Relaxed structures: Ti2CoAl4

In Ti2CoAl4, every Ti atom was replaced by Nb, Hf or Ta. Each began in the structure of Ti2CoAl4, and the atoms and the lattice relaxed within its symmetry.

Ti2CoAl4 (Cm), relaxed in PBEsol (doubtful: the result may have an error that comes from the set-up or the analysis):
{"group": "Cm", "cell": {"a": 9.914, "b": 3.034, "c": 6.921, "beta": 98.15}, "sites": [["Al", "2a", 0.0835, 0.5, 0.7096], ["Al", "2a", 0.2958, 0, 0.888], ["Al", "2a", 0.3529, 0.5, 0.5821], ["Al", "2a", 0.4005, 0, 0.2784], ["Co", "2a", 0.2072, 0.5, 0.1185], ["Ti", "2a", 0.0224, 0, 0.0135], ["Ti", "2a", 0.1377, 0, 0.4099]]}

Ti2CoAl4 (Cm), relaxed in HSE06 (doubtful: the result may have an error that comes from the set-up or the analysis):
{"group": "Cm", "cell": {"a": 9.98, "b": 2.995, "c": 7.029, "beta": 98.89}, "sites": [["Al", "2a", 0.0862, 0.5, 0.7135], ["Al", "2a", 0.2975, 0, 0.8866], ["Al", "2a", 0.3539, 0.5, 0.585], ["Al", "2a", 0.3949, 0, 0.2784], ["Co", "2a", 0.2064, 0.5, 0.1019], ["Ti", "2a", 0.0244, 0, 0.0201], ["Ti", "2a", 0.1367, 0, 0.4145]]}

Ti2CoAl4 (Cm), relaxed in HSE12s (doubtful: the result may have an error that comes from the set-up or the analysis):
{"group": "Cm", "cell": {"a": 10.228, "b": 2.933, "c": 7.003, "beta": 100.02}, "sites": [["Al", "2a", 0.0856, 0.5, 0.7104], ["Al", "2a", 0.2962, 0, 0.8879], ["Al", "2a", 0.3534, 0.5, 0.589], ["Al", "2a", 0.3974, 0, 0.2793], ["Co", "2a", 0.2081, 0.5, 0.1035], ["Ti", "2a", 0.0201, 0, 0.0163], ["Ti", "2a", 0.1392, 0, 0.4135]]}

Nb2CoAl4 (Cm), spin-polarized, relaxed in PBEsol (doubtful: the result may have an error that comes from the set-up or the analysis):
{"group": "Cm", "cell": {"a": 10.51, "b": 2.907, "c": 7.047, "beta": 101.06}, "sites": [["Al", "2a", 0.0788, 0.5, 0.6945], ["Al", "2a", 0.2848, 0, 0.8936], ["Al", "2a", 0.3521, 0.5, 0.6013], ["Al", "2a", 0.4061, 0, 0.285], ["Co", "2a", 0.2216, 0.5, 0.1296], ["Nb", "2a", 0.0096, 0, 0.9963], ["Nb", "2a", 0.1471, 0, 0.3996]]}

Nb2CoAl4 (Cm), spin-polarized, relaxed in HSE06 (doubtful: the result may have an error that comes from the set-up or the analysis):
{"group": "Cm", "cell": {"a": 10.609, "b": 2.978, "c": 7.042, "beta": 101.77}, "sites": [["Al", "2a", 0.0771, 0.5, 0.6956], ["Al", "2a", 0.2849, 0, 0.8888], ["Al", "2a", 0.3521, 0.5, 0.5982], ["Al", "2a", 0.4117, 0, 0.283], ["Co", "2a", 0.2185, 0.5, 0.1357], ["Nb", "2a", 0.0071, 0, 0.9912], ["Nb", "2a", 0.1486, 0, 0.4075]]}

Nb2CoAl4 (Cm), spin-polarized, relaxed in HSE12s (doubtful: the result may have an error that comes from the set-up or the analysis):
{"group": "Cm", "cell": {"a": 10.671, "b": 2.977, "c": 7.033, "beta": 102.26}, "sites": [["Al", "2a", 0.0763, 0.5, 0.6969], ["Al", "2a", 0.2847, 0, 0.8853], ["Al", "2a", 0.3523, 0.5, 0.5979], ["Al", "2a", 0.4129, 0, 0.2838], ["Co", "2a", 0.2192, 0.5, 0.1345], ["Nb", "2a", 0.0062, 0, 0.9923], ["Nb", "2a", 0.1484, 0, 0.4093]]}

Hf2CoAl4 (Cm), relaxed in PBEsol (doubtful: the result may have an error that comes from the set-up or the analysis):
{"group": "Cm", "cell": {"a": 10.311, "b": 3.123, "c": 7.16, "beta": 98.62}, "sites": [["Al", "2a", 0.0888, 0.5, 0.7136], ["Al", "2a", 0.2901, 0, 0.8832], ["Al", "2a", 0.3612, 0.5, 0.5915], ["Al", "2a", 0.3908, 0, 0.2802], ["Co", "2a", 0.2128, 0.5, 0.1082], ["Hf", "2a", 0.0189, 0, 0.0106], ["Hf", "2a", 0.1374, 0, 0.4126]]}

Hf2CoAl4 (Cm), relaxed in HSE06 (doubtful: the result may have an error that comes from the set-up or the analysis):
{"group": "Cm", "cell": {"a": 10.352, "b": 3.128, "c": 7.247, "beta": 99.11}, "sites": [["Al", "2a", 0.0912, 0.5, 0.7193], ["Al", "2a", 0.2908, 0, 0.8806], ["Al", "2a", 0.3628, 0.5, 0.5916], ["Al", "2a", 0.3857, 0, 0.2796], ["Co", "2a", 0.2123, 0.5, 0.0938], ["Hf", "2a", 0.021, 0, 0.0153], ["Hf", "2a", 0.1362, 0, 0.4199]]}

Hf2CoAl4 (Cm), relaxed in HSE12s (doubtful: the result may have an error that comes from the set-up or the analysis):
{"group": "Cm", "cell": {"a": 10.592, "b": 3.077, "c": 7.216, "beta": 99.62}, "sites": [["Al", "2a", 0.089, 0.5, 0.7145], ["Al", "2a", 0.2896, 0, 0.882], ["Al", "2a", 0.3619, 0.5, 0.5941], ["Al", "2a", 0.3901, 0, 0.2797], ["Co", "2a", 0.2135, 0.5, 0.1025], ["Hf", "2a", 0.0169, 0, 0.0097], ["Hf", "2a", 0.1391, 0, 0.4174]]}

Ta2CoAl4 (Cm), spin-polarized, relaxed in PBEsol (doubtful: the result may have an error that comes from the set-up or the analysis):
{"group": "Cm", "cell": {"a": 10.537, "b": 2.893, "c": 7.046, "beta": 101.43}, "sites": [["Al", "2a", 0.0786, 0.5, 0.6935], ["Al", "2a", 0.285, 0, 0.8939], ["Al", "2a", 0.3521, 0.5, 0.6028], ["Al", "2a", 0.4063, 0, 0.2854], ["Co", "2a", 0.2207, 0.5, 0.1286], ["Ta", "2a", 0.0097, 0, 0.9978], ["Ta", "2a", 0.1476, 0, 0.3981]]}

Ta2CoAl4 (Cm), spin-polarized, relaxed in HSE06 (doubtful: the result may have an error that comes from the set-up or the analysis):
{"group": "Cm", "cell": {"a": 10.657, "b": 2.966, "c": 7.026, "beta": 102.22}, "sites": [["Al", "2a", 0.0768, 0.5, 0.695], ["Al", "2a", 0.2853, 0, 0.8883], ["Al", "2a", 0.3524, 0.5, 0.5994], ["Al", "2a", 0.4116, 0, 0.2836], ["Co", "2a", 0.218, 0.5, 0.1345], ["Ta", "2a", 0.0072, 0, 0.9935], ["Ta", "2a", 0.1488, 0, 0.4058]]}

Ta2CoAl4 (Cm), spin-polarized, relaxed in HSE12s (doubtful: the result may have an error that comes from the set-up or the analysis):
{"group": "Cm", "cell": {"a": 10.715, "b": 2.969, "c": 7.015, "beta": 102.65}, "sites": [["Al", "2a", 0.0758, 0.5, 0.6964], ["Al", "2a", 0.2851, 0, 0.8847], ["Al", "2a", 0.3526, 0.5, 0.5986], ["Al", "2a", 0.4129, 0, 0.2843], ["Co", "2a", 0.2188, 0.5, 0.1338], ["Ta", "2a", 0.0064, 0, 0.9944], ["Ta", "2a", 0.1485, 0, 0.4079]]}

Hf2CoAl4 (Cm), held on the lattice of Ti2CoAl4, relaxed in r2SCAN (doubtful: the result may have an error that comes from the set-up or the analysis):
{"group": "Cm", "cell": {"a": 9.978, "b": 3.029, "c": 6.943, "beta": 98.62}, "sites": [["Al", "2a", 0.0851, 0.5, 0.7149], ["Al", "2a", 0.2886, 0, 0.8732], ["Al", "2a", 0.363, 0.5, 0.5913], ["Al", "2a", 0.3915, 0, 0.2844], ["Co", "2a", 0.2178, 0.5, 0.1073], ["Hf", "2a", 0.0167, 0, 0.0127], ["Hf", "2a", 0.1372, 0, 0.4162]]}

Hf2CoAl4 (Cm), held on the lattice of Ti2CoAl4, relaxed in PBEsol (doubtful: the result may have an error that comes from the set-up or the analysis):
{"group": "Cm", "cell": {"a": 9.915, "b": 3.034, "c": 6.92, "beta": 98.16}, "sites": [["Al", "2a", 0.0848, 0.5, 0.7137], ["Al", "2a", 0.2893, 0, 0.8754], ["Al", "2a", 0.3616, 0.5, 0.5901], ["Al", "2a", 0.3926, 0, 0.2836], ["Co", "2a", 0.2178, 0.5, 0.1107], ["Hf", "2a", 0.0172, 0, 0.012], ["Hf", "2a", 0.1367, 0, 0.4144]]}

Hf2CoAl4 (Cm), held on the lattice of Ti2CoAl4, relaxed in HSE06 (doubtful: the result may have an error that comes from the set-up or the analysis):
{"group": "Cm", "cell": {"a": 9.98, "b": 2.995, "c": 7.028, "beta": 98.88}, "sites": [["Al", "2a", 0.086, 0.5, 0.7163], ["Al", "2a", 0.2899, 0, 0.8739], ["Al", "2a", 0.3629, 0.5, 0.5916], ["Al", "2a", 0.3888, 0, 0.2835], ["Co", "2a", 0.2178, 0.5, 0.1006], ["Hf", "2a", 0.0184, 0, 0.0154], ["Hf", "2a", 0.1363, 0, 0.4187]]}

Hf2CoAl4 (Cm), held on the lattice of Ti2CoAl4, relaxed in HSE12s (doubtful: the result may have an error that comes from the set-up or the analysis):
{"group": "Cm", "cell": {"a": 10.23, "b": 2.933, "c": 7.002, "beta": 100.08}, "sites": [["Al", "2a", 0.0851, 0.5, 0.7148], ["Al", "2a", 0.2885, 0, 0.8743], ["Al", "2a", 0.3636, 0.5, 0.5943], ["Al", "2a", 0.3896, 0, 0.2826], ["Co", "2a", 0.2181, 0.5, 0.1018], ["Hf", "2a", 0.0168, 0, 0.0134], ["Hf", "2a", 0.1384, 0, 0.4187]]}
